Relaxed structures: Ti2V2CN3

A uniaxial stress strained Ti2V2CN3 along [001]. Positive strain is tensile. Indices refer to the conventional cell of the ordered crystal (Cmmm). On the tetragonal axes of the simpler crystal in which C and N aren't told apart, [001] is of the type <100>. The atoms and the rest of the lattice relaxed, so that the only stress is the imposed one.

Ti2V2CN3 (Cmmm), +1.2% uniaxial strain along [001], relaxed in r2SCAN (VASP):
{"group": "Cmmm", "cell": {"a": 5.91, "b": 8.365, "c": 3.001}, "sites": [["C", "2d", 0, 0, 0.5], ["N", "2c", 0, 0.5, 0.5], ["N", "4e", 0.25, 0.25, 0], ["Ti", "4j", 0, 0.2516, 0.5], ["V", "4g", 0.2289, 0, 0]]}

Ti2V2CN3 (Cmmm), +1.2% uniaxial strain along [001], relaxed in PBEsol (GPAW):
{"group": "Cmmm", "cell": {"a": 5.872, "b": 8.322, "c": 2.981}, "sites": [["C", "2d", 0, 0, 0.5], ["N", "2c", 0, 0.5, 0.5], ["N", "4e", 0.25, 0.25, 0], ["Ti", "4j", 0, 0.2519, 0.5], ["V", "4g", 0.2317, 0, 0]]}

Ti2V2CN3 (Cmmm), +2.4% uniaxial strain along [001], relaxed in r2SCAN (VASP):
{"group": "Cmmm", "cell": {"a": 5.893, "b": 8.347, "c": 3.037}, "sites": [["C", "2d", 0, 0, 0.5], ["N", "2c", 0, 0.5, 0.5], ["N", "4e", 0.25, 0.25, 0], ["Ti", "4j", 0, 0.2519, 0.5], ["V", "4g", 0.2278, 0, 0]]}

Ti2V2CN3 (Cmmm), +2.4% uniaxial strain along [001], relaxed in PBEsol (GPAW):
{"group": "Cmmm", "cell": {"a": 5.852, "b": 8.306, "c": 3.017}, "sites": [["C", "2d", 0, 0, 0.5], ["N", "2c", 0, 0.5, 0.5], ["N", "4e", 0.25, 0.25, 0], ["Ti", "4j", 0, 0.2519, 0.5], ["V", "4g", 0.2309, 0, 0]]}

Ti2V2CN3 (Cmmm), +3.6% uniaxial strain along [001], relaxed in r2SCAN (VASP):
{"group": "Cmmm", "cell": {"a": 5.878, "b": 8.325, "c": 3.073}, "sites": [["C", "2d", 0, 0, 0.5], ["N", "2c", 0, 0.5, 0.5], ["N", "4e", 0.25, 0.25, 0], ["Ti", "4j", 0, 0.2524, 0.5], ["V", "4g", 0.2263, 0, 0]]}

Ti2V2CN3 (Cmmm), +3.6% uniaxial strain along [001], relaxed in PBEsol (GPAW):
{"group": "Cmmm", "cell": {"a": 5.832, "b": 8.288, "c": 3.052}, "sites": [["C", "2d", 0, 0, 0.5], ["N", "2c", 0, 0.5, 0.5], ["N", "4e", 0.25, 0.25, 0], ["Ti", "4j", 0, 0.2521, 0.5], ["V", "4g", 0.2298, 0, 0]]}

Ti2V2CN3 (Cmmm), +3.6% uniaxial strain along [001], other dimensions held, relaxed in r2SCAN (VASP):
{"group": "Cmmm", "cell": {"a": 5.927, "b": 8.386, "c": 3.073}, "sites": [["C", "2d", 0, 0, 0.5], ["N", "2c", 0, 0.5, 0.5], ["N", "4e", 0.25, 0.25, 0], ["Ti", "4j", 0, 0.2525, 0.5], ["V", "4g", 0.2259, 0, 0]]}

Ti2V2CN3 (Cmmm), +3.6% uniaxial strain along [001], other dimensions held, relaxed in PBEsol (GPAW):
{"group": "Cmmm", "cell": {"a": 5.893, "b": 8.338, "c": 3.052}, "sites": [["C", "2d", 0, 0, 0.5], ["N", "2c", 0, 0.5, 0.5], ["N", "4e", 0.25, 0.25, 0], ["Ti", "4j", 0, 0.2523, 0.5], ["V", "4g", 0.2291, 0, 0]]}
